Relaxed structures: ScTi3N4

The amount of C in ScTi3N4 was varied, by putting it in place of one N atom (next to 1 Sc and 5 Ti) in cells of 32, 16 and 8 atoms. In each cell the atoms and the lattice relaxed.

C substituting for N (next to 1 Sc and 5 Ti) in ScTi3N4 (Cmmm), 6.25% C, relaxed in PBEsol (VASP):
{"group": "Imm2", "cell": {"a": 6.05, "b": 12.069, "c": 8.538}, "sites": [["C", "2b", 0, 0.5, 0.2455], ["N", "2a", 0, 0, 0.246], ["N", "2a", 0, 0, 0.7543], ["N", "2b", 0, 0.5, 0.7544], ["N", "4d", 0, 0.2496, 0.2456], ["N", "4d", 0, 0.2512, 0.7547], ["N", "8e", 0.2402, 0.1253, 0.0006], ["N", "8e", 0.2416, 0.3746, 0.9993], ["Sc", "2a", 0, 0, 0.5002], ["Sc", "2b", 0, 0.5, 0.5017], ["Sc", "4d", 0, 0.2504, 0.5009], ["Ti", "2a", 0, 0, 0.0004], ["Ti", "2b", 0, 0.5, 0.0004], ["Ti", "4d", 0, 0.2499, 0.9985], ["Ti", "8e", 0.2472, 0.3762, 0.2495], ["Ti", "8e", 0.2481, 0.1245, 0.2501]]}

C substituting for N (next to 1 Sc and 5 Ti) in ScTi3N4 (Cmmm), 12.5% C, relaxed in PBEsol (VASP):
16
Lattice="0 0 6.0412 3.0285 -4.2778 3.0206 3.0285 4.2778 3.0206" pbc="T T T"
N 1.458 0 1.51
Ti 3.028 -4.274 3.021
N 3.028 -2.174 3.021
Sc 3.028 0.002 3.021
N 3.028 2.179 3.021
N 1.458 0 4.531
Ti 1.532 2.142 4.548
Ti 4.524 2.142 4.548
Ti 3.028 -4.271 6.041
N 3.028 -2.182 6.041
Sc 3.028 -0.025 6.041
C 3.028 2.177 6.041
Ti 1.532 2.142 7.534
Ti 4.524 2.142 7.534
N 4.599 0 7.551
N 4.599 0 10.572

C substituting for N (next to 1 Sc and 5 Ti) in ScTi3N4 (Cmmm), 25% C, relaxed in PBEsol (VASP):
8
Lattice="0 0 3.0244 3.0379 -4.2951 0 3.0379 4.2951 0" pbc="T T T"
Ti 3.038 -4.292 0
N 3.038 -2.186 0
Sc 3.038 -0.017 0
C 3.038 2.19 0
N 1.46 0 1.512
N 4.616 0 1.512
Ti 1.539 2.152 1.512
Ti 4.537 2.152 1.512
